Computed properties of BaSr3IrS6 (R-3c)

This crystal was derived from Ba4IrO6 (R-3c) by replacing O by S, then replacing 75% of the Ba by Sr in an ordered pattern.

We optimised the atoms and lattice with plane-wave r2SCAN in VASP, keeping the symmetry. For comparison we relaxed it with PBEsol (VASP).

Computing times, on virtual CPUs of a shared Intel Xeon server
Method | k-points | One run
r2SCAN (VASP) | 4×4×4 | 3.2 min on 16 CPUs
PBEsol (VASP) | 4×4×4 | 2.7 min on 12 CPUs
HSE06 (VASP) | 2×2×2 | 8.2 min on 16 CPUs
One run is the wall time to compute the 22-atom cell from scratch, at fixed geometry with those k-points, plus any analysis of its bands, orbitals and charges, which differs between methods.

The formation energy's elemental references include the S8 molecule. Optical values are for the mean permittivity over polarisations, from direct transitions, broadened by 0.1 eV or more, and lack excitons, local fields and phonons. They have a k-mesh of their own (6×6×6), which can leave them a few per cent off. In tests on transparent crystals, the index at 589 nm was typically 11% too high in PBEsol and 6% too high in r2SCAN. In tests on known crystals, the index and extinction at 193 nm were typically 0.1 off, and at times 0.6. The density of states is a broadened average over interpolated bands, and can be 20% or more from the value at the Fermi level itself. A review of the runs doubts the density of states, as the average over energy may be far from the value at the Fermi level itself, and can even change the other way.

Property | Method and value
Formation energy (eV/atom) | r2SCAN gives −1.771, PBEsol gives −1.585
Volume per atom (Å³) | r2SCAN gives 24.82, PBEsol gives 23.78
Reflectance at 589 nm (%) | r2SCAN gives 21.9, PBEsol gives 27.4
Refractive index at 589 nm | r2SCAN gives 2.75, PBEsol gives 3.11
Extinction coefficient at 193 nm | r2SCAN gives 1.30, PBEsol gives 1.69
Density of states within 0.4 eV of E_F (states/eV per atom) | r2SCAN gives 0.57, PBEsol gives 0.54

It has no band gap in r2SCAN, and the states at the Fermi level are mainly Ir d and S p.

Its r2SCAN energy of mixing from Ba4IrS6 and Sr4IrS6 in the R-3c structure is +30 meV/atom.

The crystal is trigonal, R-3c (No. 167, hexagonal axes), with a = 11.351 Å, c = 14.679 Å. Its sites are S 36f (0.1933, 0.0364, 0.0943); Ba 6a (0, 0, 1/4); Sr 18e (0, 0.3853, 1/4); Ir 6b (0, 0, 0).